Computed properties of Au2C3I (R-3m)

This crystal was built from Au2O3Cl (R-3m; itself made from Cu2O3Cl by substitution) by replacing Cl by I, then replacing O by C.

Method
We optimised the atoms and lattice with plane-wave PBEsol in VASP, keeping the symmetry. For comparison we relaxed it with the machine-learned potential SevenNet-l3i5.

Computing times, on virtual CPUs of a shared server
Method | k-points | One run
PBEsol (VASP) | 6×6×6 | 2.9 min on 2 CPUs
SevenNet-l3i5 | n/a | under 1 s on 1 CPU
One run is the wall time to compute the 12-atom cell from scratch, at fixed geometry with those k-points, plus any analysis of its bands, orbitals and charges, which differs between methods.

An atom moved by 1.1 Å as the cell relaxed, so its bonds may not be those that it was built with. Spin-orbit coupling is left out of the properties listed below, though the crystal holds I. The formation energy's elemental references include diamond-cubic C and the I2 molecule.

Structure
The crystal is trigonal (R-3m). Its primitive cell in fractional coordinates:
a, b, c = 6.651, 6.651, 6.651 Å; α, β, γ = 56.03°, 56.03°, 56.03°
C 0.7314 0.3153 0.7314
C 0.7314 0.7314 0.3153
C 0.3153 0.7314 0.7314
C 0.2686 0.6847 0.2686
C 0.2686 0.2686 0.6847
C 0.6847 0.2686 0.2686
I 0.8868 0.8868 0.8868
I 0.1132 0.1132 0.1132
Au 0.5 0.5 0.5
Au 0.5 0 0.5
Au 0.5 0.5 0
Au 0 0.5 0.5

Properties
Property | PBEsol | SevenNet-l3i5
Band gap (eV) | 0.04 | n/a
Formation energy (eV/atom) | 1.600 | 1.700
Volume per atom (Å³) | 15.74 | 15.53
Bulk modulus (GPa) | n/a | 119

Stability
At 0 K, SevenNet-l3i5 finds no imaginary vibration at the zone centre. In PBEsol it is unstable against its elements.